Relaxed structures: Fe2Rh5Pt

In Fe2Rh5Pt, every Fe atom was replaced by Cr or Co. Each began in the structure of Fe2Rh5Pt, and the atoms and the lattice relaxed within its symmetry.

Fe2Rh5Pt (I4/mmm), spin-polarized, relaxed in PBEsol (VASP):
{"group": "I4/mmm", "cell": {"a": 5.323, "c": 7.531}, "sites": [["Fe", "4c", 0, 0.5, 0], ["Pt", "2b", 0, 0, 0.5], ["Rh", "2a", 0, 0, 0], ["Rh", "8f", 0.25, 0.25, 0.25]]}
